Relaxed structures: HfW

In HfW, every Hf atom was replaced by Cr, Zr or Ta. Each began in the structure of HfW, and the atoms and the lattice relaxed within its symmetry.

CrW (Cmmm), relaxed in PBE (VASP):
{"group": "Cmmm", "cell": {"a": 3.06, "b": 4.368, "c": 4.215}, "sites": [["Cr", "2a", 0, 0, 0], ["W", "2c", 0, 0.5, 0.5]]}

CrW (Cmmm), relaxed in LDA (GPAW):
{"group": "Cmmm", "cell": {"a": 3.003, "b": 4.292, "c": 4.133}, "sites": [["Cr", "2a", 0, 0, 0], ["W", "2c", 0, 0.5, 0.5]]}

ZrW (Cmmm), relaxed in PBE (VASP):
{"group": "Cmmm", "cell": {"a": 3.315, "b": 4.756, "c": 4.726}, "sites": [["W", "2c", 0, 0.5, 0.5], ["Zr", "2a", 0, 0, 0]]}

TaW (Cmmm), held on the lattice of HfW, relaxed in PBE (VASP):
{"group": "Cmmm", "cell": {"a": 3.32, "b": 4.746, "c": 4.669}, "sites": [["Ta", "2a", 0, 0, 0], ["W", "2c", 0, 0.5, 0.5]]}

TaW (Cmmm), held on the lattice of HfW, relaxed in LDA (GPAW):
{"group": "Cmmm", "cell": {"a": 3.24, "b": 4.667, "c": 4.575}, "sites": [["Ta", "2a", 0, 0, 0], ["W", "2c", 0, 0.5, 0.5]]}
